Relaxed structures: NbAl3

A uniaxial stress strained NbAl3 along [001]. Positive strain is tensile. The atoms and the rest of the lattice relaxed, so that the only stress is the imposed one.

NbAl3 (I4/mmm), +1.2% uniaxial strain along [001], relaxed in PBEsol (VASP):
{"group": "I4/mmm", "cell": {"a": 3.817, "c": 8.669}, "sites": [["Al", "2b", 0, 0, 0.5], ["Al", "4d", 0, 0.5, 0.25], ["Nb", "2a", 0, 0, 0]]}

NbAl3 (I4/mmm), +2.4% uniaxial strain along [001], relaxed in PBEsol (VASP):
{"group": "I4/mmm", "cell": {"a": 3.812, "c": 8.772}, "sites": [["Al", "2b", 0, 0, 0.5], ["Al", "4d", 0, 0.5, 0.25], ["Nb", "2a", 0, 0, 0]]}

NbAl3 (I4/mmm), +3.6% uniaxial strain along [001], relaxed in PBEsol (VASP):
{"group": "I4/mmm", "cell": {"a": 3.807, "c": 8.875}, "sites": [["Al", "2b", 0, 0, 0.5], ["Al", "4d", 0, 0.5, 0.25], ["Nb", "2a", 0, 0, 0]]}

NbAl3 (I4/mmm), +3.6% uniaxial strain along [001], other dimensions held, relaxed in PBEsol (VASP):
{"group": "I4/mmm", "cell": {"a": 3.823, "c": 8.875}, "sites": [["Al", "2b", 0, 0, 0.5], ["Al", "4d", 0, 0.5, 0.25], ["Nb", "2a", 0, 0, 0]]}
